Relaxed structures: Mg3SSe2

Films of Mg3SSe2 with (010) faces were cut to different thicknesses. Each has the bulk's composition, and bare surfaces. Indices refer to the conventional cell of the ordered crystal (Cc). On the cubic axes of the simpler crystal in which S and Se aren't told apart, (010) is of the type {110}. The in-plane lattice was held at the bulk's, and all atoms relaxed.

Mg3SSe2 (Cc), relaxed in PBEsol (VASP):
{"group": "Cc", "cell": {"a": 7.149, "b": 12.392, "c": 7.144, "beta": 109.39}, "sites": [["Mg", "4a", 0.4814, 0.0838, 0.4862], ["Mg", "4a", 0.4963, 0.2566, 0.9867], ["Mg", "4a", 0.4996, 0.4228, 0.5004], ["S", "4a", 0.1175, 0.0813, 0.3659], ["Se", "4a", 0.1169, 0.2475, 0.8666], ["Se", "4a", 0.1184, 0.4161, 0.3664]]}

The (010) surface of Mg3SSe2 (Cc), 6.2 Å film, relaxed in HSE06 (VASP):
12
Lattice="7.1546 -0.0002 0 -2.3771 6.7528 0 0 0 17.2817" pbc="T T F"
Se 4.726 4.172 6.386
S 2.281 0.836 6.581
Mg 2.501 3.171 6.872
Mg -2.224 6.604 6.872
Mg 3.355 0.074 8.634
Se 5.802 0.876 8.641
Mg 5.744 3.45 8.648
Se 1.037 4.252 8.641
Mg 2.542 3.228 10.41
Mg -2.265 6.547 10.41
S 4.67 4.212 10.7
Se 2.337 0.796 10.895

The (010) surface of Mg3SSe2 (Cc), 6.2 Å film, relaxed in PBEsol (VASP):
12
Lattice="7.1438 0 0 -2.3733 6.7438 0 0 0 17.2817" pbc="T T F"
Se 4.732 4.158 6.373
S 2.287 0.829 6.561
Mg 2.5 3.166 6.882
Mg -2.219 6.593 6.882
Mg 3.335 0.085 8.631
Se 5.784 0.882 8.641
Se 1.025 4.254 8.641
Mg 5.721 3.457 8.651
Mg 2.539 3.222 10.4
Mg -2.259 6.537 10.399
S 4.672 4.2 10.721
Se 2.346 0.786 10.909

The (010) surface of Mg3SSe2 (Cc), 6.2 Å film, relaxed in r2SCAN (VASP):
12
Lattice="7.149 -0.0012 0 -2.3762 6.7477 0 0 0 17.2817" pbc="T T F"
Se 4.722 4.168 6.385
S 2.28 0.834 6.584
Mg 2.496 3.169 6.868
Mg -2.226 6.6 6.868
Mg 3.355 0.073 8.636
Se 5.799 0.874 8.641
Mg 5.742 3.447 8.646
Se 1.036 4.249 8.641
Mg 2.537 3.225 10.414
Mg -2.266 6.544 10.414
S 4.666 4.207 10.697
Se 2.336 0.794 10.896

The (010) surface of Mg3SSe2 (Cc), 12.4 Å film, relaxed in HSE06 (VASP):
24
Lattice="7.1546 -0.0002 0 -2.3771 6.7528 0 0 0 23.4778" pbc="T T F"
Se 4.756 4.145 6.418
S 2.328 0.806 6.498
Mg -2.147 6.567 6.926
Mg 2.559 3.11 6.962
Mg 3.446 0.008 8.48
Mg 5.806 3.406 8.619
Se 5.857 0.839 8.651
Se 1.09 4.211 8.698
Se 2.291 0.835 10.658
S 4.673 4.208 10.688
Mg 4.669 6.672 10.747
Mg 2.333 3.411 10.823
Mg 5.91 3.411 12.655
Mg 1.091 6.672 12.73
Se 5.869 0.835 12.82
S 1.096 4.208 12.79
Se 2.28 0.839 14.827
Se 4.667 4.211 14.78
Mg 2.228 3.406 14.859
Mg 7.024 0.008 14.998
Mg -1.019 3.11 16.515
Mg 1.43 6.567 16.552
S 5.905 0.806 16.98
Se 1.179 4.146 17.06

The (010) surface of Mg3SSe2 (Cc), 12.4 Å film, relaxed in PBEsol (VASP):
24
Lattice="7.1438 0 0 -2.3733 6.7438 0 0 0 23.4778" pbc="T T F"
Se 4.76 4.132 6.407
S 2.335 0.798 6.479
Mg 2.562 3.099 6.989
Mg -2.135 6.553 6.952
Mg 3.438 0.01 8.472
Mg 5.788 3.408 8.621
Se 5.844 0.844 8.664
Se 1.083 4.208 8.713
Se 2.285 0.838 10.647
S 4.661 4.206 10.686
Mg 2.328 3.41 10.832
Mg 4.657 6.665 10.758
Mg 5.9 3.41 12.646
Mg 1.085 6.665 12.72
Se 5.856 0.838 12.831
S 1.089 4.206 12.792
Se 2.272 0.844 14.813
Se 4.655 4.208 14.765
Mg 2.216 3.408 14.857
Mg 7.01 0.01 15.005
Mg -1.01 3.099 16.489
Mg 1.437 6.554 16.526
S 5.907 0.798 16.999
Se 1.188 4.132 17.071

The (010) surface of Mg3SSe2 (Cc), 12.4 Å film, relaxed in r2SCAN (VASP):
24
Lattice="7.149 -0.0012 0 -2.3762 6.7477 0 0 0 23.4778" pbc="T T F"
Se 4.752 4.142 6.422
S 2.326 0.805 6.506
Mg -2.151 6.564 6.925
Mg 2.553 3.111 6.961
Mg 3.444 0.008 8.487
Mg 5.802 3.402 8.622
Se 5.853 0.838 8.653
Se 1.089 4.208 8.701
Se 2.29 0.833 10.662
S 4.671 4.202 10.69
Mg 4.665 6.664 10.746
Mg 2.333 3.406 10.822
Mg 5.907 3.406 12.656
Mg 1.091 6.664 12.732
Se 5.865 0.832 12.815
S 1.097 4.202 12.788
Se 2.278 0.839 14.825
Se 4.663 4.207 14.777
Mg 2.227 3.403 14.856
Mg 7.018 0.008 14.99
Mg -1.021 3.111 16.517
Mg 1.424 6.564 16.553
S 5.9 0.805 16.972
Se 1.177 4.143 17.056

The (010) surface of Mg3SSe2 (Cc), 18.6 Å film, relaxed in HSE06 (VASP):
36
Lattice="7.1546 -0.0002 0 -2.3771 6.7528 0 0 0 29.674" pbc="T T F"
Se 4.78 4.129 6.412
S 2.349 0.789 6.504
Mg 2.58 3.097 6.945
Mg -2.129 6.552 6.919
Mg 1.085 6.75 8.492
Se 5.877 0.824 8.642
Mg 5.825 3.391 8.617
Se 1.109 4.198 8.676
Se 2.314 0.818 10.679
S 4.696 4.192 10.688
Mg 4.69 6.655 10.733
Mg 2.354 3.397 10.791
Mg 5.926 3.403 12.672
S 1.108 4.2 12.746
Se 5.874 0.83 12.792
Mg 1.102 6.66 12.774
Mg 2.266 3.378 14.751
Se 4.696 4.194 14.796
Mg 7.032 0.001 14.923
Se 2.307 0.817 14.878
S 5.874 0.823 16.928
Mg 5.868 3.283 16.9
Se 1.108 4.207 16.882
Mg 3.537 0.027 17.002
Mg 7.12 0.02 18.883
Mg 2.301 3.279 18.941
S 2.307 0.816 18.986
Se 4.703 4.194 18.995
Se 5.875 0.821 20.998
Se 1.111 4.201 21.032
Mg 3.436 0.015 21.057
Mg 5.851 3.374 21.182
Mg -2.186 6.474 22.729
Mg 2.637 3.175 22.755
S 4.738 4.166 23.17
Se 2.391 0.753 23.262

The (010) surface of Mg3SSe2 (Cc), 18.6 Å film, relaxed in PBEsol (VASP):
36
Lattice="7.1438 0 0 -2.3733 6.7438 0 0 0 29.674" pbc="T T F"
Se 4.787 4.114 6.401
S 2.359 0.78 6.487
Mg -2.115 6.537 6.942
Mg 2.585 3.086 6.969
Mg 3.454 0 8.489
Mg 5.809 3.393 8.622
Se 5.865 0.828 8.653
Se 1.103 4.194 8.688
Se 2.31 0.818 10.675
S 4.686 4.189 10.69
Mg 4.68 6.648 10.74
Mg 2.35 3.394 10.799
Mg 5.915 3.402 12.67
S 1.102 4.196 12.747
Se 5.861 0.833 12.797
Mg 1.096 6.652 12.774
Mg 2.259 3.374 14.748
Se 4.688 4.188 14.794
Mg 7.017 0.003 14.926
Se 2.302 0.816 14.88
S 5.861 0.824 16.927
Mg 5.854 3.28 16.9
Se 1.102 4.205 16.877
Mg 3.53 0.03 17.004
Mg 7.109 0.023 18.875
Mg 2.295 3.276 18.934
S 2.3 0.817 18.984
Se 4.695 4.19 18.999
Se 5.862 0.822 20.986
Se 1.106 4.2 21.021
Mg 3.424 0.021 21.052
Mg 5.839 3.372 21.185
Mg 2.643 3.165 22.732
Mg -2.173 6.458 22.705
S 4.744 4.152 23.187
Se 2.402 0.742 23.273

The (010) surface of Mg3SSe2 (Cc), 18.6 Å film, relaxed in r2SCAN (VASP):
36
Lattice="7.149 -0.0012 0 -2.3762 6.7477 0 0 0 29.674" pbc="T T F"
Se 4.774 4.125 6.415
S 2.346 0.788 6.51
Mg 2.573 3.096 6.942
Mg -2.134 6.548 6.917
Mg 1.083 6.744 8.499
Se 5.872 0.824 8.646
Mg 5.819 3.388 8.62
Se 1.107 4.194 8.678
Se 2.314 0.817 10.684
S 4.692 4.189 10.691
Mg 4.688 6.651 10.735
Mg 2.352 3.393 10.792
Mg 5.921 3.399 12.674
S 1.108 4.195 12.747
Se 5.872 0.828 12.793
Mg 1.104 6.654 12.777
Mg 2.266 3.373 14.751
Se 4.694 4.188 14.795
Mg 7.028 -0.001 14.923
Se 2.307 0.815 14.879
S 5.87 0.821 16.927
Mg 5.866 3.279 16.897
Se 1.109 4.203 16.881
Mg 3.535 0.026 17
Mg 7.114 0.019 18.882
Mg 2.301 3.277 18.939
S 2.305 0.816 18.983
Se 4.701 4.19 18.99
Se 5.869 0.82 20.996
Se 1.109 4.198 21.028
Mg 3.433 0.015 21.054
Mg 5.846 3.37 21.175
Mg -2.189 6.471 22.732
Mg 2.629 3.174 22.757
S 4.732 4.161 23.164
Se 2.388 0.752 23.259
